Tetragonal CoIr3In8 from first principles

CoIr3In8 was derived from IrIn2 (I4/mcm) by replacing 25% of the Ir by Co in an ordered pattern.

PBEsol: plane-wave DFT (VASP), gave the structure
MACE-MPA-0: machine-learned potential, relaxed for itself

Computing times, on virtual CPUs of a shared Intel Xeon server
Method | k-points | One run
PBEsol (VASP) | 6×5×5 | 4 min on 2 CPUs
MACE-MPA-0 | n/a | under 1 s on 1 CPU
One run is the wall time to compute the 12-atom cell from scratch, at fixed geometry with those k-points, plus any analysis of its bands, orbitals and charges, which differs between methods.

The properties listed below are for a state with no moment on Co. The density of states is a broadened average over interpolated bands, and can be 20% or more from the value at the Fermi level itself.

Method | Formation energy (eV/atom) | Volume per atom (Å³) | Bulk modulus (GPa) | Density of states within 0.4 eV of E_F (states/eV per atom)
PBEsol | −0.122 | 19.30 | n/a | 0.62
MACE-MPA-0 | −0.131 | 20.32 | 71 | n/a

It has no band gap in PBEsol, and the states at the Fermi level are mainly Ir d and Co d.

At 0 K, MACE-MPA-0 finds no imaginary vibration at the zone centre. Its PBEsol energy of mixing from IrIn2 and CoIn2 in the I4/mcm structure is +4 meV/atom.

The crystal is tetragonal (P422). Its primitive cell in POSCAR format:
CoIr3In8
1.0
0 0 -5.6736
0 6.3884 0
6.3884 0 0
In Co Ir
8 1 3
Direct
0.9958 0.6793 0.1733
0.5042 0.1733 0.6793
0.5042 0.8267 0.3207
0.9958 0.3207 0.8267
0.9958 0.1733 0.3207
0.5042 0.6793 0.8267
0.5042 0.3207 0.1733
0.9958 0.8267 0.6793
0.75 0 0
0.25 0.5 0.5
0.25 0 0
0.75 0.5 0.5